Relaxed structures: Mg3Zn5O8

In Mg3Zn5O8, one Mg atom in 6 (site 2 of 2) was replaced by Cu, In or Au. All runs used one cell of 32 atoms, in which the atoms and the lattice relaxed.

Mg3Zn5O8 (Fmm2), relaxed in r2SCAN+D3(BJ):
{"group": "Fmm2", "cell": {"a": 6.896, "b": 8.621, "c": 11.905}, "sites": [["Mg", "4a", 0, 0, 0.4593], ["Mg", "8c", 0, 0.2494, 0.7905], ["O", "4a", 0, 0, 0.2923], ["O", "4a", 0, 0, 0.7922], ["O", "8b", 0.25, 0.25, 0.209], ["O", "8c", 0, 0.2437, 0.4574], ["O", "8d", 0.2488, 0, 0.0413], ["Zn", "4a", 0, 0, 0.9597], ["Zn", "8b", 0.25, 0.25, 0.0421], ["Zn", "8d", 0.2479, 0, 0.2079]]}

Mg3Zn5O8 (Fmm2), relaxed in rVV10:
{"group": "Fmm2", "cell": {"a": 6.978, "b": 8.918, "c": 12.046}, "sites": [["Mg", "4a", 0, 0, 0.4592], ["Mg", "8c", 0, 0.2494, 0.7904], ["O", "4a", 0, 0, 0.2927], ["O", "4a", 0, 0, 0.7925], ["O", "8b", 0.25, 0.25, 0.2096], ["O", "8c", 0, 0.2408, 0.4567], ["O", "8d", 0.2489, 0, 0.0411], ["Zn", "4a", 0, 0, 0.9599], ["Zn", "8b", 0.25, 0.25, 0.0421], ["Zn", "8d", 0.2474, 0, 0.208]]}

Mg3Zn5O8 (Fmm2), relaxed in r2SCAN+D3(BJ)-ATM:
{"group": "Fmm2", "cell": {"a": 6.903, "b": 8.634, "c": 11.919}, "sites": [["Mg", "4a", 0, 0, 0.4593], ["Mg", "8c", 0, 0.2494, 0.7905], ["O", "4a", 0, 0, 0.2923], ["O", "4a", 0, 0, 0.7922], ["O", "8b", 0.25, 0.25, 0.209], ["O", "8c", 0, 0.2436, 0.4574], ["O", "8d", 0.2487, 0, 0.0413], ["Zn", "4a", 0, 0, 0.9597], ["Zn", "8b", 0.25, 0.25, 0.0421], ["Zn", "8d", 0.2479, 0, 0.2079]]}

Cu substituting for Mg (site 2 of 2) in Mg3Zn5O8 (Fmm2), 1 in 6, spin-polarized, relaxed in r2SCAN+D3(BJ):
32
Lattice="6.9186 0 0 0 4.2854 -5.965 0 4.2854 5.965" pbc="T T T"
O 1.679 4.285 -5.443
O 5.24 4.285 -5.443
Zn 1.724 4.285 -3.462
Zn 5.194 4.285 -3.462
Mg 0 2.144 -2.501
Mg 3.459 2.109 -2.497
O 0 4.285 -2.472
Mg 0 6.427 -2.501
Mg 3.459 6.461 -2.497
O 3.459 4.285 -2.439
O 3.459 2.01 -0.502
O 0 2.201 -0.51
Mg 0 4.285 -0.487
Zn 3.459 4.285 -0.471
O 0 6.37 -0.51
O 3.459 6.561 -0.502
Zn 1.723 2.112 0.505
Zn 5.195 2.112 0.505
O 1.753 4.285 0.471
O 5.166 4.285 0.471
Zn 1.723 6.458 0.505
Zn 5.195 6.458 0.505
O 1.73 2.141 2.497
O 5.188 2.141 2.497
Zn 1.733 4.285 2.464
Zn 5.186 4.285 2.464
O 1.73 6.43 2.497
O 5.188 6.43 2.497
O 3.459 4.285 3.419
O 0 4.285 3.471
Zn 0 4.285 5.462
Cu 3.459 4.285 5.471

Cu substituting for Mg (site 2 of 2) in Mg3Zn5O8 (Fmm2), 1 in 6, spin-polarized, relaxed in rVV10:
32
Lattice="7.0071 0 0 0 4.4275 -6.0432 0 4.4275 6.0432" pbc="T T T"
O 1.693 4.428 -5.508
O 5.314 4.428 -5.508
Zn 1.745 4.428 -3.5
Zn 5.262 4.428 -3.5
Mg 0 2.218 -2.534
Mg 3.504 2.166 -2.534
O 0 4.428 -2.496
O 3.504 4.428 -2.468
Mg 0 6.637 -2.534
Mg 3.504 6.689 -2.534
O 3.504 2.055 -0.518
O 0 2.297 -0.525
Mg 0 4.428 -0.494
Zn 3.504 4.428 -0.476
O 0 6.558 -0.525
O 3.504 6.8 -0.518
Zn 1.743 2.177 0.514
Zn 5.264 2.177 0.514
O 1.773 4.428 0.472
O 5.234 4.428 0.472
Zn 1.743 6.678 0.514
Zn 5.264 6.678 0.514
O 1.752 2.214 2.538
O 5.255 2.214 2.538
Zn 1.752 4.428 2.491
Zn 5.255 4.428 2.491
O 1.752 6.642 2.538
O 5.255 6.642 2.538
O 0 4.428 3.521
O 3.504 4.428 3.451
Zn 0 4.428 5.534
Cu 3.504 4.428 5.535

Cu substituting for Mg (site 2 of 2) in Mg3Zn5O8 (Fmm2), 1 in 6, spin-polarized, relaxed in r2SCAN+D3(BJ)-ATM:
32
Lattice="6.9257 0 0 0 4.2919 -5.9722 0 4.2919 5.9722" pbc="T T T"
O 1.68 4.292 -5.449
O 5.245 4.292 -5.449
Zn 1.726 4.292 -3.467
Zn 5.2 4.292 -3.467
Mg 0 2.147 -2.504
Mg 3.463 2.112 -2.5
O 0 4.292 -2.475
Mg 0 6.437 -2.504
Mg 3.463 6.472 -2.5
O 3.463 4.292 -2.442
O 3.463 2.012 -0.503
O 0 2.204 -0.51
Mg 0 4.292 -0.487
Zn 3.463 4.292 -0.472
O 0 6.379 -0.51
O 3.463 6.572 -0.503
Zn 1.725 2.115 0.506
Zn 5.2 2.115 0.506
O 1.755 4.292 0.472
O 5.17 4.292 0.472
Zn 1.725 6.469 0.506
Zn 5.2 6.469 0.506
O 1.732 2.145 2.5
O 5.194 2.145 2.5
Zn 1.735 4.292 2.467
Zn 5.191 4.292 2.467
O 1.732 6.439 2.5
O 5.194 6.439 2.5
O 3.463 4.292 3.423
O 0 4.292 3.476
Zn 0 4.292 5.469
Cu 3.463 4.292 5.478

In substituting for Mg (site 2 of 2) in Mg3Zn5O8 (Fmm2), 1 in 6, relaxed in r2SCAN+D3(BJ):
32
Lattice="6.9607 0 0 0 4.3756 -6.0023 0 4.3756 6.0023" pbc="T T T"
O 1.652 4.376 -5.458
O 5.309 4.376 -5.458
Zn 1.708 4.376 -3.469
Zn 5.253 4.376 -3.469
Mg 3.48 2.248 -2.558
Mg 3.48 6.503 -2.558
Mg 0 2.188 -2.512
O 0 4.376 -2.482
O 3.48 4.376 -2.501
Mg 0 6.563 -2.512
O 3.48 2.187 -0.517
O 0 2.257 -0.517
Mg 0 4.376 -0.503
Zn 3.48 4.376 -0.479
O 0 6.494 -0.517
O 3.48 6.564 -0.517
Zn 1.698 2.24 0.528
Zn 5.263 2.24 0.528
O 1.739 4.376 0.49
O 5.222 4.376 0.49
Zn 1.698 6.511 0.528
Zn 5.263 6.511 0.528
O 1.733 2.187 2.513
O 5.228 2.187 2.513
Zn 1.724 4.376 2.483
Zn 5.237 4.376 2.483
O 1.733 6.564 2.513
O 5.228 6.564 2.513
O 3.48 4.376 3.418
O 0 4.376 3.5
Zn 0 4.376 5.477
In 3.48 4.376 5.523

In substituting for Mg (site 2 of 2) in Mg3Zn5O8 (Fmm2), 1 in 6, relaxed in rVV10:
32
Lattice="7.0465 0 0 0 4.5331 -6.0704 0 4.5331 6.0704" pbc="T T T"
O 1.668 4.533 -5.52
O 5.379 4.533 -5.52
Zn 1.724 4.533 -3.507
Zn 5.322 4.533 -3.507
Mg 3.523 2.342 -2.586
Mg 3.523 6.724 -2.586
Mg 0 2.271 -2.543
O 0 4.533 -2.505
O 3.523 4.533 -2.525
Mg 0 6.795 -2.543
O 3.523 2.244 -0.53
O 0 2.367 -0.532
Mg 0 4.533 -0.509
Zn 3.523 4.533 -0.478
O 0 6.699 -0.532
O 3.523 6.823 -0.53
Zn 1.719 2.325 0.535
Zn 5.328 2.325 0.535
O 1.759 4.533 0.492
O 5.287 4.533 0.492
Zn 1.719 6.741 0.535
Zn 5.328 6.741 0.535
O 1.755 2.263 2.55
O 5.291 2.263 2.55
Zn 1.748 4.533 2.512
Zn 5.299 4.533 2.512
O 1.755 6.803 2.55
O 5.291 6.803 2.55
O 3.523 4.533 3.448
O 0 4.533 3.541
Zn 0 4.533 5.538
In 3.523 4.533 5.581

In substituting for Mg (site 2 of 2) in Mg3Zn5O8 (Fmm2), 1 in 6, relaxed in r2SCAN+D3(BJ)-ATM:
32
Lattice="6.9674 0 0 0 4.3824 -6.0086 0 4.3824 6.0086" pbc="T T T"
O 1.654 4.382 -5.464
O 5.313 4.382 -5.464
Zn 1.71 4.382 -3.474
Zn 5.258 4.382 -3.474
Mg 3.484 2.252 -2.56
Mg 3.484 6.513 -2.56
Mg 0 2.192 -2.515
O 0 4.382 -2.486
O 3.484 4.382 -2.503
Mg 0 6.573 -2.515
O 3.484 2.189 -0.517
O 0 2.261 -0.518
Mg 0 4.382 -0.503
Zn 3.484 4.382 -0.479
O 0 6.503 -0.518
O 3.484 6.576 -0.517
Zn 1.7 2.244 0.529
Zn 5.268 2.244 0.529
O 1.741 4.382 0.491
O 5.226 4.382 0.491
Zn 1.7 6.521 0.529
Zn 5.268 6.521 0.529
O 1.734 2.19 2.515
O 5.233 2.19 2.515
Zn 1.726 4.382 2.486
Zn 5.242 4.382 2.486
O 1.734 6.574 2.515
O 5.233 6.574 2.515
O 3.484 4.382 3.422
O 0 4.382 3.504
Zn 0 4.382 5.484
In 3.484 4.382 5.529

Au substituting for Mg (site 2 of 2) in Mg3Zn5O8 (Fmm2), 1 in 6, spin-polarized, relaxed in r2SCAN+D3(BJ):
32
Lattice="6.9644 0 0 0 4.3064 -6.0449 0 4.3064 6.0449" pbc="T T T"
O 1.544 4.306 -5.388
O 5.42 4.306 -5.388
Zn 1.715 4.306 -3.447
Zn 5.25 4.306 -3.447
Mg 3.482 2.135 -2.578
Mg 3.482 6.478 -2.578
Mg 0 2.158 -2.518
O 0 4.306 -2.457
O 3.482 4.306 -2.486
Mg 0 6.455 -2.518
O 0 2.209 -0.522
O 3.482 2.151 -0.525
Mg 0 4.306 -0.49
Zn 3.482 4.306 -0.479
O 0 6.404 -0.522
O 3.482 6.462 -0.525
Zn 1.704 2.118 0.537
Zn 5.261 2.118 0.537
O 1.747 4.306 0.466
O 5.217 4.306 0.466
Zn 1.704 6.495 0.537
Zn 5.261 6.495 0.537
O 1.725 2.155 2.536
O 5.24 2.155 2.536
Zn 1.695 4.306 2.452
Zn 5.269 4.306 2.452
O 1.725 6.458 2.536
O 5.24 6.458 2.536
O 3.482 4.306 3.231
O 0 4.306 3.525
Zn 0 4.306 5.512
Au 3.482 4.306 5.469

Au substituting for Mg (site 2 of 2) in Mg3Zn5O8 (Fmm2), 1 in 6, spin-polarized, relaxed in rVV10:
32
Lattice="7.0673 0 0 0 4.4493 -6.1127 0 4.4493 6.1127" pbc="T T T"
O 1.555 4.449 -5.45
O 5.512 4.449 -5.45
Zn 1.742 4.449 -3.48
Zn 5.325 4.449 -3.48
Mg 0 2.237 -2.552
Mg 3.534 2.192 -2.607
Mg 0 6.662 -2.552
Mg 3.534 6.706 -2.607
O 0 4.449 -2.483
O 3.534 4.449 -2.508
O 3.534 2.203 -0.534
O 0 2.305 -0.536
Mg 0 4.449 -0.499
Zn 3.534 4.449 -0.479
O 0 6.593 -0.536
O 3.534 6.696 -0.534
Zn 1.723 2.188 0.544
Zn 5.344 2.188 0.544
O 1.769 4.449 0.462
O 5.298 4.449 0.462
Zn 1.723 6.71 0.544
Zn 5.344 6.71 0.544
Zn 1.724 4.449 2.476
Zn 5.343 4.449 2.476
O 1.752 2.225 2.574
O 5.315 2.225 2.574
O 1.752 6.674 2.574
O 5.315 6.674 2.574
O 3.534 4.449 3.264
O 0 4.449 3.557
Zn 0 4.449 5.564
Au 3.534 4.449 5.557

Au substituting for Mg (site 2 of 2) in Mg3Zn5O8 (Fmm2), 1 in 6, spin-polarized, relaxed in r2SCAN+D3(BJ)-ATM:
32
Lattice="6.9727 0 0 0 4.312 -6.0527 0 4.312 6.0527" pbc="T T T"
O 1.546 4.312 -5.395
O 5.427 4.312 -5.395
Zn 1.716 4.312 -3.453
Zn 5.256 4.312 -3.453
Mg 3.486 2.137 -2.581
Mg 3.486 6.487 -2.581
Mg 0 2.16 -2.521
O 0 4.312 -2.461
O 3.486 4.312 -2.489
Mg 0 6.464 -2.521
O 0 2.212 -0.522
O 3.486 2.153 -0.525
Mg 0 4.312 -0.49
Zn 3.486 4.312 -0.479
O 0 6.412 -0.522
O 3.486 6.471 -0.525
Zn 1.706 2.12 0.538
Zn 5.267 2.12 0.538
O 1.75 4.312 0.467
O 5.223 4.312 0.467
Zn 1.706 6.504 0.538
Zn 5.267 6.504 0.538
O 1.727 2.158 2.539
O 5.246 2.158 2.539
Zn 1.698 4.312 2.455
Zn 5.274 4.312 2.455
O 1.727 6.466 2.539
O 5.246 6.466 2.539
O 3.486 4.312 3.236
O 0 4.312 3.53
Zn 0 4.312 5.52
Au 3.486 4.312 5.478
